Relaxed structures: TiVI6

A uniaxial stress strained TiVI6 along [0001]. Positive strain is tensile. The atoms and the rest of the lattice relaxed, so that the only stress is the imposed one.

TiVI6 (P-31m), -0.5% uniaxial strain along [0001], spin-polarized, relaxed in PBE+D3(BJ) (VASP):
{"group": "P-31m", "cell": {"a": 6.972, "c": 6.439}, "sites": [["I", "6k", 0, 0.3204, 0.7499], ["Ti", "1b", 0, 0, 0.5], ["V", "1a", 0, 0, 0]]}

TiVI6 (P-31m), +0.5% uniaxial strain along [0001], spin-polarized, relaxed in PBE+D3(BJ) (VASP):
{"group": "P-31m", "cell": {"a": 6.961, "c": 6.504}, "sites": [["I", "6k", 0, 0.3198, 0.7498], ["Ti", "1b", 0, 0, 0.5], ["V", "1a", 0, 0, 0]]}

TiVI6 (P-31m), +1% uniaxial strain along [0001], spin-polarized, relaxed in PBE+D3(BJ) (VASP):
{"group": "P-31m", "cell": {"a": 6.956, "c": 6.536}, "sites": [["I", "6k", 0, 0.3195, 0.7497], ["Ti", "1b", 0, 0, 0.5], ["V", "1a", 0, 0, 0]]}

TiVI6 (P-31m), +1% uniaxial strain along [0001], other dimensions held, spin-polarized, relaxed in PBE+D3(BJ) (VASP):
{"group": "P-31m", "cell": {"a": 6.961, "c": 6.536}, "sites": [["I", "6k", 0, 0.3193, 0.7497], ["Ti", "1b", 0, 0, 0.5], ["V", "1a", 0, 0, 0]]}
